Relaxed structures: Sn3Ge5C2

Biaxial strain was applied to Sn3Ge5C2 in the (001) plane. Positive strain is tensile. Indices refer to the conventional cell of the ordered crystal (Imm2). The atoms and the rest of the lattice relaxed, so that the only stress is the imposed one.

Sn3Ge5C2 (Imm2), -3% biaxial strain in the (001) plane, relaxed in PBE (VASP):
{"group": "Imm2", "cell": {"a": 3.788, "b": 3.797, "c": 29.534}, "sites": [["C", "2a", 0, 0, 0.6406], ["C", "2b", 0, 0.5, 0.0018], ["Ge", "2a", 0, 0, 0.0362], ["Ge", "2a", 0, 0, 0.2436], ["Ge", "2a", 0, 0, 0.4662], ["Ge", "2a", 0, 0, 0.8636], ["Ge", "2b", 0, 0.5, 0.4141], ["Sn", "2b", 0, 0.5, 0.1825], ["Sn", "2b", 0, 0.5, 0.5991], ["Sn", "2b", 0, 0.5, 0.8024]]}

Sn3Ge5C2 (Imm2), -1.5% biaxial strain in the (001) plane, relaxed in PBE (VASP):
{"group": "Imm2", "cell": {"a": 3.846, "b": 3.855, "c": 29.053}, "sites": [["C", "2a", 0, 0, 0.6407], ["C", "2b", 0, 0.5, 0.0021], ["Ge", "2a", 0, 0, 0.0364], ["Ge", "2a", 0, 0, 0.2435], ["Ge", "2a", 0, 0, 0.4663], ["Ge", "2a", 0, 0, 0.8633], ["Ge", "2b", 0, 0.5, 0.414], ["Sn", "2b", 0, 0.5, 0.1828], ["Sn", "2b", 0, 0.5, 0.599], ["Sn", "2b", 0, 0.5, 0.8019]]}

Sn3Ge5C2 (Imm2), +1.5% biaxial strain in the (001) plane, relaxed in PBE (VASP):
{"group": "Imm2", "cell": {"a": 3.963, "b": 3.973, "c": 28.291}, "sites": [["C", "2a", 0, 0, 0.6404], ["C", "2b", 0, 0.5, 0.0023], ["Ge", "2a", 0, 0, 0.0367], ["Ge", "2a", 0, 0, 0.2433], ["Ge", "2a", 0, 0, 0.4666], ["Ge", "2a", 0, 0, 0.8633], ["Ge", "2b", 0, 0.5, 0.4142], ["Sn", "2b", 0, 0.5, 0.1824], ["Sn", "2b", 0, 0.5, 0.5989], ["Sn", "2b", 0, 0.5, 0.8018]]}

Sn3Ge5C2 (Imm2), +3% biaxial strain in the (001) plane, relaxed in PBE (VASP):
{"group": "Imm2", "cell": {"a": 4.022, "b": 4.032, "c": 27.899}, "sites": [["C", "2a", 0, 0, 0.6404], ["C", "2b", 0, 0.5, 0.0024], ["Ge", "2a", 0, 0, 0.0368], ["Ge", "2a", 0, 0, 0.2432], ["Ge", "2a", 0, 0, 0.4667], ["Ge", "2a", 0, 0, 0.8633], ["Ge", "2b", 0, 0.5, 0.4143], ["Sn", "2b", 0, 0.5, 0.1823], ["Sn", "2b", 0, 0.5, 0.599], ["Sn", "2b", 0, 0.5, 0.8018]]}

Sn3Ge5C2 (Imm2), +3% biaxial strain in the (001) plane, other dimensions held, relaxed in PBE (VASP):
{"group": "Imm2", "cell": {"a": 4.022, "b": 4.032, "c": 28.673}, "sites": [["C", "2a", 0, 0, 0.6406], ["C", "2b", 0, 0.5, 0.0023], ["Ge", "2a", 0, 0, 0.0371], ["Ge", "2a", 0, 0, 0.2434], ["Ge", "2a", 0, 0, 0.4662], ["Ge", "2a", 0, 0, 0.8631], ["Ge", "2b", 0, 0.5, 0.4139], ["Sn", "2b", 0, 0.5, 0.1826], ["Sn", "2b", 0, 0.5, 0.5992], ["Sn", "2b", 0, 0.5, 0.8016]]}
